Computed properties of LaRuPbSi (P21/m)

LaRuPbSi was derived from LaRuGeSi (P21/m) by replacing Ge by Pb.

The geometry is from r2SCAN (our DFT code, 500 eV cutoff) under symmetry constraints. Values from the hybrid HSE06 (our DFT code) and PBEsol (our DFT code) follow a separate relaxation.

Computing times, on virtual CPUs of a shared AMD EPYC server
Method | k-points | One run
r2SCAN (our DFT code) | 8×9×5 | 1.9 min on 1 CPU
PBEsol (our DFT code) | 8×9×5 | 58 s on 1 CPU
SCAN (VASP) | 8×9×5 | not given
HSE06 (our DFT code) | 7×7×4 | 2 min on 6 CPUs
One run is the wall time to compute the 8-atom cell from scratch, at fixed geometry with those k-points, plus any analysis of its bands, orbitals and charges, which differs between methods.

HSE06 tends to make a metal's bands too wide and its moments too large, so a GGA is often nearer to measurement. The density of states is a broadened average over interpolated bands, and can be 20% or more from the value at the Fermi level itself.

The crystal is monoclinic (P21/m). Its primitive cell in extended XYZ format, in Å:
8
Lattice="4.5567 0 0.0315 0 4.4154 0 -1.8491 0 8.9141" pbc="T T T"
Si 2.837 3.312 4.469
Si -0.129 1.104 4.477
Pb 0.081 3.312 7.96
Pb 2.627 1.104 0.985
Ru 0.596 3.312 5.271
Ru 2.112 1.104 3.675
La 0.258 3.312 2.097
La 2.45 1.104 6.849

Property | Method and value
Formation energy (eV/atom) | r2SCAN gives −0.745, HSE06 gives −0.800, PBEsol gives −0.678
Volume per atom (Å³) | r2SCAN gives 22.45, HSE06 gives 22.14, PBEsol gives 21.87
Bulk modulus (GPa) | r2SCAN gives 97, HSE06 gives 101, PBEsol gives 100
Density of states at E_F (states/eV per atom) | r2SCAN gives 0.38, HSE06 gives 0.30, PBEsol gives 0.43
Shear modulus (GPa) | r2SCAN gives 49, HSE06 gives 55, PBEsol gives 50
Debye temperature from elasticity (K) | r2SCAN gives 278, HSE06 gives 293, PBEsol gives 279

It has no band gap in r2SCAN. It has none in HSE06 either.

At 0 K, PBEsol finds no imaginary vibration at the zone centre.